Relaxed structures: ScPdCu

One point defect at a time was put into ScPdCu: Sc-on-Cu antisite; Pd-on-Cu antisite; Pd vacancy. The perfect cell has 36 atoms. Its lattice was held, and the atoms relaxed.

ScPdCu (Cmcm), relaxed in PBEsol:
{"group": "Cmcm", "cell": {"a": 4.239, "b": 8.887, "c": 5.074}, "sites": [["Cu", "4a", 0, 0, 0], ["Pd", "4c", 0, 0.4032, 0.75], ["Sc", "4c", 0, 0.2916, 0.25]]}

A neutral Sc-on-Cu antisite in ScPdCu (Cmcm), 36-atom cell, relaxed in r2SCAN:
{"group": "C2/m", "cell": {"a": 13.599, "b": 12.793, "c": 8.961, "beta": 131.22}, "sites": [["Cu", "2d", 0, 0.5, 0.5], ["Cu", "4g", 0, 0.3316, 0], ["Cu", "4h", 0, 0.1658, 0.5], ["Cu", "4i", 0.2396, 0.5, 0.7229], ["Cu", "8j", 0.2489, 0.1628, 0.7509], ["Pd", "4i", 0.1181, 0.5, 0.2116], ["Pd", "4i", 0.1206, 0, 0.7342], ["Pd", "8j", 0.1266, 0.3329, 0.7194], ["Pd", "8j", 0.1288, 0.1696, 0.2293], ["Sc", "2a", 0, 0, 0], ["Sc", "4i", 0.1312, 0.5, 0.9164], ["Sc", "4i", 0.1344, 0, 0.4432], ["Sc", "8j", 0.1213, 0.3359, 0.4119], ["Sc", "8j", 0.125, 0.1747, 0.9151]]}

A neutral Sc-on-Cu antisite in ScPdCu (Cmcm), 36-atom cell, relaxed in PBEsol:
{"group": "C2/m", "cell": {"a": 13.49, "b": 12.716, "c": 8.887, "beta": 131.21}, "sites": [["Cu", "2d", 0, 0.5, 0.5], ["Cu", "4g", 0, 0.3315, 0], ["Cu", "4h", 0, 0.1658, 0.5], ["Cu", "4i", 0.2401, 0.5, 0.7235], ["Cu", "8j", 0.2492, 0.1629, 0.7514], ["Pd", "4i", 0.1181, 0.5, 0.2112], ["Pd", "4i", 0.1208, 0, 0.7332], ["Pd", "8j", 0.1266, 0.3329, 0.7187], ["Pd", "8j", 0.1287, 0.1693, 0.2288], ["Sc", "2a", 0, 0, 0], ["Sc", "4i", 0.1309, 0.5, 0.9159], ["Sc", "4i", 0.1344, 0, 0.4427], ["Sc", "8j", 0.1213, 0.3356, 0.4113], ["Sc", "8j", 0.1249, 0.1746, 0.9147]]}

A neutral Pd-on-Cu antisite in ScPdCu (Cmcm), 36-atom cell, relaxed in r2SCAN:
{"group": "C2/m", "cell": {"a": 13.599, "b": 12.793, "c": 8.961, "beta": 131.22}, "sites": [["Cu", "2d", 0, 0.5, 0.5], ["Cu", "4g", 0, 0.3337, 0], ["Cu", "4h", 0, 0.1668, 0.5], ["Cu", "4i", 0.2449, 0.5, 0.7408], ["Cu", "8j", 0.249, 0.1652, 0.75], ["Pd", "2a", 0, 0, 0], ["Pd", "4i", 0.1238, 0, 0.7204], ["Pd", "4i", 0.1245, 0.5, 0.2224], ["Pd", "8j", 0.1257, 0.3326, 0.7251], ["Pd", "8j", 0.1303, 0.171, 0.2308], ["Sc", "4i", 0.1249, 0, 0.4159], ["Sc", "4i", 0.1261, 0.5, 0.9191], ["Sc", "8j", 0.1236, 0.1653, 0.9183], ["Sc", "8j", 0.1237, 0.3345, 0.417]]}

A neutral Pd-on-Cu antisite in ScPdCu (Cmcm), 36-atom cell, relaxed in PBEsol:
{"group": "C2/m", "cell": {"a": 13.49, "b": 12.716, "c": 8.887, "beta": 131.21}, "sites": [["Cu", "2d", 0, 0.5, 0.5], ["Cu", "4g", 0, 0.3335, 0], ["Cu", "4h", 0, 0.1669, 0.5], ["Cu", "4i", 0.2451, 0.5, 0.7412], ["Cu", "8j", 0.249, 0.1652, 0.7499], ["Pd", "2a", 0, 0, 0], ["Pd", "4i", 0.1237, 0, 0.7198], ["Pd", "4i", 0.1243, 0.5, 0.2215], ["Pd", "8j", 0.1257, 0.3326, 0.7245], ["Pd", "8j", 0.1303, 0.1707, 0.2301], ["Sc", "4i", 0.1251, 0, 0.4158], ["Sc", "4i", 0.1262, 0.5, 0.9187], ["Sc", "8j", 0.1236, 0.1652, 0.9179], ["Sc", "8j", 0.1236, 0.3344, 0.4164]]}

A neutral Pd vacancy in ScPdCu (Cmcm), 36-atom cell, relaxed in r2SCAN:
{"group": "Imm2", "cell": {"a": 10.229, "b": 12.793, "c": 8.961}, "sites": [["Cu", "4c", 0.1234, 0.5, 0.6259], ["Cu", "4c", 0.1252, 0, 0.126], ["Cu", "8e", 0.1247, 0.3347, 0.1218], ["Cu", "8e", 0.125, 0.1679, 0.6255], ["Pd", "2a", 0, 0, 0.5261], ["Pd", "4c", 0.2474, 0, 0.7207], ["Pd", "4d", 0, 0.1672, 0.0296], ["Pd", "4d", 0, 0.3349, 0.5247], ["Pd", "8e", 0.2494, 0.3343, 0.7274], ["Sc", "2a", 0, 0, 0.834], ["Sc", "2b", 0, 0.5, 0.3101], ["Sc", "4c", 0.2488, 0.5, 0.9213], ["Sc", "4d", 0, 0.1669, 0.3342], ["Sc", "4d", 0, 0.3304, 0.8312], ["Sc", "8e", 0.2492, 0.334, 0.419]]}

A neutral Pd vacancy in ScPdCu (Cmcm), 36-atom cell, relaxed in PBEsol:
{"group": "Imm2", "cell": {"a": 10.149, "b": 12.716, "c": 8.887}, "sites": [["Cu", "4c", 0.1241, 0.5, 0.6236], ["Cu", "4c", 0.1249, 0, 0.1264], ["Cu", "8e", 0.1247, 0.335, 0.1223], ["Cu", "8e", 0.125, 0.1679, 0.6256], ["Pd", "2a", 0, 0, 0.527], ["Pd", "4c", 0.2468, 0, 0.721], ["Pd", "4d", 0, 0.1676, 0.0301], ["Pd", "4d", 0, 0.3347, 0.5253], ["Pd", "8e", 0.2494, 0.3344, 0.7265], ["Sc", "2a", 0, 0, 0.835], ["Sc", "2b", 0, 0.5, 0.3102], ["Sc", "4c", 0.2483, 0.5, 0.9211], ["Sc", "4d", 0, 0.1666, 0.3345], ["Sc", "4d", 0, 0.3316, 0.832], ["Sc", "8e", 0.2493, 0.3338, 0.4186]]}
